Relaxed structures: NiAl

Biaxial strain was applied to NiAl in the (110) plane. Positive strain is tensile. The atoms and the rest of the lattice relaxed, so that the only stress is the imposed one.

NiAl (Pm-3m), -1.6% biaxial strain in the (110) plane, relaxed in PBEsol (VASP):
{"group": "Cmmm", "cell": {"a": 3.984, "b": 4.093, "c": 2.817}, "sites": [["Al", "2c", 0, 0.5, 0.5], ["Ni", "2a", 0, 0, 0]]}

NiAl (Pm-3m), -1.6% biaxial strain in the (110) plane, relaxed in PBE (CP2K):
{"group": "Cmmm", "cell": {"a": 4.027, "b": 4.138, "c": 2.848}, "sites": [["Al", "2c", 0, 0.5, 0.5], ["Ni", "2a", 0, 0, 0]]}

NiAl (Pm-3m), -0.8% biaxial strain in the (110) plane, relaxed in PBEsol (VASP):
{"group": "Cmmm", "cell": {"a": 4.016, "b": 4.071, "c": 2.84}, "sites": [["Al", "2c", 0, 0.5, 0.5], ["Ni", "2a", 0, 0, 0]]}

NiAl (Pm-3m), -0.8% biaxial strain in the (110) plane, relaxed in PBE (CP2K):
{"group": "Cmmm", "cell": {"a": 4.06, "b": 4.115, "c": 2.871}, "sites": [["Al", "2c", 0, 0.5, 0.5], ["Ni", "2a", 0, 0, 0]]}

NiAl (Pm-3m), +0.8% biaxial strain in the (110) plane, relaxed in PBEsol (VASP):
{"group": "Cmmm", "cell": {"a": 4.026, "b": 4.081, "c": 2.886}, "sites": [["Al", "2c", 0, 0.5, 0.5], ["Ni", "2a", 0, 0, 0]]}

NiAl (Pm-3m), +0.8% biaxial strain in the (110) plane, relaxed in PBE (CP2K):
{"group": "Cmmm", "cell": {"a": 4.07, "b": 4.125, "c": 2.917}, "sites": [["Al", "2c", 0, 0.5, 0.5], ["Ni", "2a", 0, 0, 0]]}

NiAl (Pm-3m), +1.6% biaxial strain in the (110) plane, relaxed in PBEsol (VASP):
{"group": "Cmmm", "cell": {"a": 4.005, "b": 4.113, "c": 2.909}, "sites": [["Al", "2c", 0, 0.5, 0.5], ["Ni", "2a", 0, 0, 0]]}

NiAl (Pm-3m), +1.6% biaxial strain in the (110) plane, relaxed in r2SCAN (VASP):
{"group": "Cmmm", "cell": {"a": 4.002, "b": 4.112, "c": 2.907}, "sites": [["Al", "2c", 0, 0.5, 0.5], ["Ni", "2a", 0, 0, 0]]}

NiAl (Pm-3m), +1.6% biaxial strain in the (110) plane, relaxed in PBE (CP2K):
{"group": "Cmmm", "cell": {"a": 4.048, "b": 4.158, "c": 2.94}, "sites": [["Al", "2c", 0, 0.5, 0.5], ["Ni", "2a", 0, 0, 0]]}

NiAl (Pm-3m), +1.6% biaxial strain in the (110) plane, other dimensions held, relaxed in PBEsol (VASP):
{"group": "Cmmm", "cell": {"a": 4.049, "b": 4.113, "c": 2.909}, "sites": [["Al", "2c", 0, 0.5, 0.5], ["Ni", "2a", 0, 0, 0]]}

NiAl (Pm-3m), +1.6% biaxial strain in the (110) plane, other dimensions held, relaxed in PBE (CP2K):
{"group": "Cmmm", "cell": {"a": 4.093, "b": 4.158, "c": 2.94}, "sites": [["Al", "2c", 0, 0.5, 0.5], ["Ni", "2a", 0, 0, 0]]}
